Relaxed structures: MgTe

In MgTe, one Mg atom in 27 was replaced by Ge or Sn. All runs used one cell of 54 atoms, in which the atoms and the lattice relaxed.

MgTe (F-43m), relaxed in r2SCAN+SOC:
{"group": "F-43m", "cell": {"a": 6.466}, "sites": [["Mg", "4a", 0, 0, 0], ["Te", "4d", 0.25, 0.25, 0.75]]}

Ge substituting for Mg in MgTe (F-43m), 1 in 27, relaxed in HSE06:
{"group": "F-43m", "cell": {"a": 19.423}, "sites": [["Ge", "4a", 0, 0, 0], ["Mg", "16e", 0.1666, 0.1666, 0.3334], ["Mg", "16e", 0.1667, 0.1667, 0.6667], ["Mg", "24f", 0, 0, 0.3334], ["Mg", "48h", 0.0003, 0.1674, 0.8326], ["Te", "4d", 0.25, 0.25, 0.75], ["Te", "16e", 0.0833, 0.0833, 0.4167], ["Te", "16e", 0.0861, 0.0861, 0.0861], ["Te", "24g", 0.0836, 0.25, 0.25], ["Te", "48h", 0.0833, 0.0833, 0.7499]]}

Ge substituting for Mg in MgTe (F-43m), 1 in 27, relaxed in PBEsol:
{"group": "F-43m", "cell": {"a": 19.345}, "sites": [["Ge", "4a", 0, 0, 0], ["Mg", "16e", 0.1666, 0.1666, 0.3334], ["Mg", "16e", 0.1667, 0.1667, 0.6667], ["Mg", "24f", 0, 0, 0.3334], ["Mg", "48h", 0.0003, 0.1673, 0.8327], ["Te", "4d", 0.25, 0.25, 0.75], ["Te", "16e", 0.0833, 0.0833, 0.4167], ["Te", "16e", 0.0857, 0.0857, 0.0857], ["Te", "24g", 0.0836, 0.25, 0.25], ["Te", "48h", 0.0833, 0.0833, 0.7499]]}

Ge substituting for Mg in MgTe (F-43m), 1 in 27, relaxed in r2SCAN:
{"group": "F-43m", "cell": {"a": 19.428}, "sites": [["Ge", "4a", 0, 0, 0], ["Mg", "16e", 0.1666, 0.1666, 0.3334], ["Mg", "16e", 0.1667, 0.1667, 0.6667], ["Mg", "24f", 0, 0, 0.3334], ["Mg", "48h", 0.0004, 0.1674, 0.8326], ["Te", "4d", 0.25, 0.25, 0.75], ["Te", "16e", 0.0833, 0.0833, 0.4167], ["Te", "16e", 0.0861, 0.0861, 0.0861], ["Te", "24g", 0.0835, 0.25, 0.25], ["Te", "48h", 0.0833, 0.0833, 0.7499]]}

Ge substituting for Mg in MgTe (F-43m), 1 in 27, relaxed in r2SCAN+SOC:
{"group": "F-43m", "cell": {"a": 19.43}, "sites": [["Ge", "4a", 0, 0, 0], ["Mg", "16e", 0.1666, 0.1666, 0.3334], ["Mg", "16e", 0.1667, 0.1667, 0.6667], ["Mg", "24f", 0, 0, 0.3334], ["Mg", "48h", 0.0004, 0.1674, 0.8326], ["Te", "4d", 0.25, 0.25, 0.75], ["Te", "16e", 0.0833, 0.0833, 0.4167], ["Te", "16e", 0.0861, 0.0861, 0.0861], ["Te", "24g", 0.0835, 0.25, 0.25], ["Te", "48h", 0.0833, 0.0833, 0.7499]]}

Sn substituting for Mg in MgTe (F-43m), 1 in 27, relaxed in HSE06:
{"group": "F-43m", "cell": {"a": 19.471}, "sites": [["Mg", "16e", 0.1666, 0.1666, 0.3334], ["Mg", "16e", 0.1667, 0.1667, 0.6667], ["Mg", "24f", 0, 0, 0.3334], ["Mg", "48h", 0.0005, 0.1684, 0.8316], ["Sn", "4a", 0, 0, 0], ["Te", "4d", 0.25, 0.25, 0.75], ["Te", "16e", 0.0833, 0.0833, 0.4167], ["Te", "16e", 0.0905, 0.0905, 0.0905], ["Te", "24g", 0.0839, 0.25, 0.25], ["Te", "48h", 0.0834, 0.0834, 0.7499]]}

Sn substituting for Mg in MgTe (F-43m), 1 in 27, relaxed in PBEsol:
{"group": "F-43m", "cell": {"a": 19.393}, "sites": [["Mg", "16e", 0.1665, 0.1665, 0.3335], ["Mg", "16e", 0.1667, 0.1667, 0.6667], ["Mg", "24f", 0, 0, 0.3334], ["Mg", "48h", 0.0006, 0.1684, 0.8316], ["Sn", "4a", 0, 0, 0], ["Te", "4d", 0.25, 0.25, 0.75], ["Te", "16e", 0.0833, 0.0833, 0.4167], ["Te", "16e", 0.0903, 0.0903, 0.0903], ["Te", "24g", 0.0839, 0.25, 0.25], ["Te", "48h", 0.0834, 0.0834, 0.7498]]}

Sn substituting for Mg in MgTe (F-43m), 1 in 27, relaxed in r2SCAN:
{"group": "F-43m", "cell": {"a": 19.477}, "sites": [["Mg", "16e", 0.1666, 0.1666, 0.3334], ["Mg", "16e", 0.1667, 0.1667, 0.6667], ["Mg", "24f", 0, 0, 0.3334], ["Mg", "48h", 0.0006, 0.1684, 0.8316], ["Sn", "4a", 0, 0, 0], ["Te", "4d", 0.25, 0.25, 0.75], ["Te", "16e", 0.0833, 0.0833, 0.4167], ["Te", "16e", 0.0906, 0.0906, 0.0906], ["Te", "24g", 0.0838, 0.25, 0.25], ["Te", "48h", 0.0834, 0.0834, 0.7499]]}

Sn substituting for Mg in MgTe (F-43m), 1 in 27, relaxed in r2SCAN+SOC:
{"group": "F-43m", "cell": {"a": 19.478}, "sites": [["Mg", "16e", 0.1666, 0.1666, 0.3334], ["Mg", "16e", 0.1667, 0.1667, 0.6667], ["Mg", "24f", 0, 0, 0.3334], ["Mg", "48h", 0.0006, 0.1684, 0.8316], ["Sn", "4a", 0, 0, 0], ["Te", "4d", 0.25, 0.25, 0.75], ["Te", "16e", 0.0833, 0.0833, 0.4167], ["Te", "16e", 0.0906, 0.0906, 0.0906], ["Te", "24g", 0.0838, 0.25, 0.25], ["Te", "48h", 0.0834, 0.0834, 0.7499]]}
